Relaxed structures: BaAuZn2Ge

One point defect at a time was put into BaAuZn2Ge: Zn vacancy; Zn-on-Ge antisite; Ba vacancy. The perfect cell has 25 atoms. Its lattice was held, and the atoms relaxed.

BaAuZn2Ge (I4mm), relaxed in PBEsol:
{"group": "I4mm", "cell": {"a": 4.422, "c": 10.904}, "sites": [["Au", "2a", 0, 0, 0.6237], ["Ba", "2a", 0, 0, 0.9992], ["Ge", "2a", 0, 0, 0.3807], ["Zn", "4b", 0, 0.5, 0.2554]]}

A neutral Zn vacancy in BaAuZn2Ge (I4mm), 25-atom cell, relaxed in r2SCAN:
24
Lattice="-2.2233 -6.6698 5.5681 6.6698 -2.2233 5.5681 2.2233 6.6698 5.5681" pbc="T T T"
Zn -0.203 -2.185 2.7
Zn 2.186 0.066 2.695
Ba 2.268 -2.205 5.376
Ba 2.223 2.223 5.607
Ge 0 -4.447 6.834
Ge 4.354 -4.394 6.872
Ge 4.539 -0.052 6.872
Ge 0.162 -0.008 7.11
Ge 4.285 4.454 7.11
Zn 2.174 -4.316 8.194
Zn 6.719 -0.131 8.194
Zn 0.037 -2.289 8.263
Zn 4.447 -2.223 8.286
Zn 2.426 -0.039 8.268
Zn 4.43 2.12 8.308
Au 2.232 -6.474 9.723
Au 6.661 2.028 9.723
Au 2.223 2.223 9.732
Au 2.241 -2.231 9.816
Au 6.653 -2.215 9.816
Ba 4.429 -4.338 11.302
Ba 4.464 -0.109 11.302
Zn 6.687 0.104 13.876
Ba 6.625 -2.241 16.512

A neutral Zn vacancy in BaAuZn2Ge (I4mm), 25-atom cell, relaxed in PBEsol:
24
Lattice="-2.2108 -6.6324 5.4521 6.6324 -2.2108 5.4521 2.2108 6.6324 5.4521" pbc="T T T"
Zn 2.135 0.062 2.648
Zn -0.191 -2.146 2.653
Ba 2.267 -2.203 5.248
Ba 2.211 2.211 5.497
Ge 0 -4.422 6.682
Ge 4.343 -4.365 6.693
Ge 4.5 -0.057 6.693
Ge 0.138 -0.006 6.93
Ge 4.283 4.427 6.93
Zn 2.18 -4.26 8.036
Zn 6.663 -0.162 8.036
Zn 0.076 -2.273 8.101
Zn 4.422 -2.211 8.134
Zn 2.401 -0.065 8.106
Zn 4.409 2.097 8.124
Au 2.2 -6.451 9.497
Au 6.643 2.029 9.497
Au 2.211 2.211 9.52
Au 2.236 -2.212 9.678
Au 6.607 -2.21 9.678
Ba 4.411 -4.34 11.079
Ba 4.433 -0.081 11.079
Zn 6.645 0.114 13.576
Ba 6.576 -2.219 16.152

A neutral Zn-on-Ge antisite in BaAuZn2Ge (I4mm), 25-atom cell, relaxed in r2SCAN:
{"group": "I4", "cell": {"a": 9.943, "c": 11.136}, "sites": [["Au", "2a", 0, 0, 0.9561], ["Au", "8c", 0.0979, 0.6978, 0.4758], ["Ba", "2a", 0, 0, 0.5956], ["Ba", "8c", 0.0922, 0.7087, 0.1004], ["Ge", "8c", 0.0907, 0.7013, 0.7171], ["Zn", "2a", 0, 0, 0.2644], ["Zn", "4b", 0, 0.5, 0.3429], ["Zn", "8c", 0.1088, 0.214, 0.3501], ["Zn", "8c", 0.1091, 0.2047, 0.838]]}

A neutral Zn-on-Ge antisite in BaAuZn2Ge (I4mm), 25-atom cell, relaxed in PBEsol:
{"group": "I4", "cell": {"a": 9.887, "c": 10.904}, "sites": [["Au", "2a", 0, 0, 0.983], ["Au", "8c", 0.1008, 0.6984, 0.4749], ["Ba", "2a", 0, 0, 0.5932], ["Ba", "8c", 0.0964, 0.7013, 0.1016], ["Ge", "8c", 0.0951, 0.7019, 0.7177], ["Zn", "2a", 0, 0, 0.2343], ["Zn", "4b", 0, 0.5, 0.3426], ["Zn", "8c", 0.1016, 0.196, 0.843], ["Zn", "8c", 0.1031, 0.206, 0.3456]]}

A neutral Ba vacancy in BaAuZn2Ge (I4mm), 25-atom cell, relaxed in r2SCAN:
{"group": "I4", "cell": {"a": 9.943, "c": 11.136}, "sites": [["Au", "2a", 0, 0, 0.5851], ["Au", "8c", 0.1032, 0.6987, 0.0746], ["Ba", "8c", 0.1052, 0.6969, 0.7005], ["Ge", "2a", 0, 0, 0.8208], ["Ge", "8c", 0.1024, 0.7003, 0.3236], ["Zn", "4b", 0, 0.5, 0.4431], ["Zn", "8c", 0.0923, 0.1879, 0.4386], ["Zn", "8c", 0.0953, 0.195, 0.9464]]}

A neutral Ba vacancy in BaAuZn2Ge (I4mm), 25-atom cell, relaxed in PBEsol:
{"group": "I4", "cell": {"a": 9.887, "c": 10.904}, "sites": [["Au", "2a", 0, 0, 0.5855], ["Au", "8c", 0.1038, 0.6978, 0.0756], ["Ba", "8c", 0.1036, 0.6979, 0.7014], ["Ge", "2a", 0, 0, 0.8218], ["Ge", "8c", 0.1015, 0.7012, 0.3199], ["Zn", "4b", 0, 0.5, 0.4427], ["Zn", "8c", 0.0936, 0.1892, 0.4392], ["Zn", "8c", 0.096, 0.1969, 0.9473]]}
